Relaxed structures: AlSb

In AlSb, every Al atom was replaced by Ga or In. Each began in the structure of AlSb, and the atoms and the lattice relaxed within its symmetry.

GaSb (F-43m), held on the lattice of AlSb, relaxed in r2SCAN:
{"group": "F-43m", "cell": {"a": 6.177}, "sites": [["Ga", "4a", 0, 0, 0], ["Sb", "4d", 0.25, 0.25, 0.75]]}
